Relaxed structures: HfTiO4

In HfTiO4, one Ti atom in 4 was replaced by Sc, Nb or In. All runs used one cell of 24 atoms, in which the atoms and the lattice relaxed.

Sc substituting for Ti in HfTiO4 (Pmc21), 1 in 4, spin-polarized, relaxed in PBEsol (VASP):
24
Lattice="3.913 -0.007 6.3182 -3.913 -0.007 6.3182 0 -9.2073 0.0111" pbc="T T T"
Hf 0.002 -8.1 0.014
O 0.014 -9.189 1.596
O -0.068 -3.219 3.198
Hf 0.01 -1.11 3.159
O -1.957 -4.611 4.702
O 0.004 -0.015 4.754
O 1.957 -4.673 4.888
Hf -0.002 -8.106 6.332
O -1.957 -7.537 6.301
O 0.003 -5.974 6.31
Ti -1.957 -5.574 6.254
O 1.957 -7.544 6.375
Ti 1.957 -5.584 6.397
O -1.957 -4.653 7.746
O -0.014 -9.195 7.914
O 1.957 -4.614 7.943
O -1.957 -1.642 9.447
O 1.957 -1.649 9.426
Sc -1.957 -3.703 9.478
Ti 1.957 -3.631 9.479
O 0.068 -3.226 9.516
Hf -0.01 -1.117 9.478
O -0.004 -0.022 11.072
O -0.003 -5.981 12.628

Nb substituting for Ti in HfTiO4 (Pmc21), 1 in 4, spin-polarized, relaxed in PBEsol (VASP):
24
Lattice="3.9032 -0.0003 6.2248 -3.9032 -0.0003 6.2248 0 -9.2833 0.0003" pbc="T T T"
O 0 -6.031 0.009
O 0.044 -0.012 1.525
Ti -1.952 -3.669 3.126
Nb 1.952 -3.719 3.126
O 0.01 -3.23 3.121
O -1.952 -1.682 3.122
O 1.952 -1.696 3.122
Hf -0.009 -1.105 3.1
O 0.046 -9.225 4.627
O 1.952 -4.714 4.675
O -1.952 -4.641 4.659
O -1.952 -7.59 6.139
Hf 0.001 -8.124 6.213
O 0 -6.032 6.234
Ti -1.952 -5.638 6.175
O 1.952 -7.591 6.334
Ti 1.952 -5.639 6.302
O -1.952 -4.723 7.806
O 1.952 -4.648 7.822
O -0.044 -0.012 7.75
O -0.01 -3.23 9.346
Hf 0.009 -1.105 9.325
O -0.046 -9.225 10.852
Hf -0.001 -8.124 12.438

In substituting for Ti in HfTiO4 (Pmc21), 1 in 4, spin-polarized, relaxed in PBEsol (VASP):
24
Lattice="3.9115 -0.0008 6.316 -3.9115 -0.0008 6.316 0 -9.3236 0.0016" pbc="T T T"
Hf 0.005 -8.198 0.026
O 0.036 -0.016 1.576
O -0.094 -3.204 3.161
O -1.956 -1.648 3.182
O 1.956 -1.615 3.234
Hf 0.003 -1.091 3.181
O -1.956 -4.703 4.634
O 0.002 -9.26 4.746
O 1.956 -4.887 4.838
O 0.015 -6.065 6.243
Ti -1.956 -5.646 6.197
Hf -0.005 -8.199 6.342
O -1.956 -7.611 6.366
Ti 1.956 -5.695 6.425
O 1.956 -7.644 6.519
O -1.956 -4.687 7.635
O 1.956 -4.671 7.918
O -0.036 -0.016 7.892
In -1.956 -3.759 9.44
Ti 1.956 -3.661 9.454
O 0.094 -3.205 9.477
Hf -0.003 -1.092 9.497
O -0.002 -9.261 11.062
O -0.015 -6.066 12.559
